Relaxed structures: TiO2

In TiO2, every Ti atom was replaced by Ge, Nb or W. Each began in the structure of TiO2, and the atoms and the lattice relaxed within its symmetry.

GeO2 (Pbca), relaxed in r2SCAN (VASP):
{"group": "Pbca", "cell": {"a": 4.993, "b": 8.802, "c": 5.3}, "sites": [["Ge", "8c", 0.1305, 0.629, 0.6087], ["O", "8c", 0.0408, 0.2335, 0.6156], ["O", "8c", 0.177, 0.0108, 0.8467]]}

GeO2 (Pbca), relaxed in PBEsol (VASP):
{"group": "Pbca", "cell": {"a": 5.01, "b": 8.825, "c": 5.321}, "sites": [["Ge", "8c", 0.1309, 0.6291, 0.6088], ["O", "8c", 0.041, 0.2338, 0.6164], ["O", "8c", 0.1755, 0.0107, 0.8458]]}

NbO2 (Pbca), relaxed in r2SCAN (VASP):
{"group": "Pbca", "cell": {"a": 5.281, "b": 9.287, "c": 5.708}, "sites": [["Nb", "8c", 0.0971, 0.6211, 0.6086], ["O", "8c", 0.0674, 0.2427, 0.6058], ["O", "8c", 0.2478, 0.5044, 0.8616]]}

NbO2 (Pbca), relaxed in PBEsol (VASP):
{"group": "Pbca", "cell": {"a": 5.195, "b": 9.333, "c": 5.676}, "sites": [["Nb", "8c", 0.1009, 0.6217, 0.6148], ["O", "8c", 0.0672, 0.2445, 0.6085], ["O", "8c", 0.2455, 0.5035, 0.8685]]}

WO2 (Pbca), relaxed in r2SCAN (VASP):
{"group": "Pbca", "cell": {"a": 4.718, "b": 9.915, "c": 5.699}, "sites": [["O", "8c", 0.036, 0.2475, 0.6025], ["O", "8c", 0.2363, 0.5026, 0.3867], ["W", "8c", 0.1096, 0.626, 0.6455]]}

WO2 (Pbca), relaxed in PBEsol (VASP):
{"group": "Pbca", "cell": {"a": 4.711, "b": 9.841, "c": 5.675}, "sites": [["O", "8c", 0.0402, 0.2472, 0.6037], ["O", "8c", 0.2418, 0.5034, 0.3853], ["W", "8c", 0.1075, 0.6251, 0.6422]]}

GeO2 (Pbca), held on the lattice of TiO2, relaxed in r2SCAN (VASP):
{"group": "Pbca", "cell": {"a": 5.15, "b": 9.195, "c": 5.459}, "sites": [["Ge", "8c", 0.1285, 0.6282, 0.6113], ["O", "8c", 0.0428, 0.2302, 0.6152], ["O", "8c", 0.1723, 0.0141, 0.8508]]}

GeO2 (Pbca), held on the lattice of TiO2, relaxed in PBEsol (VASP):
{"group": "Pbca", "cell": {"a": 5.126, "b": 9.173, "c": 5.444}, "sites": [["Ge", "8c", 0.1285, 0.6284, 0.61], ["O", "8c", 0.043, 0.2311, 0.6164], ["O", "8c", 0.1721, 0.0135, 0.8491]]}
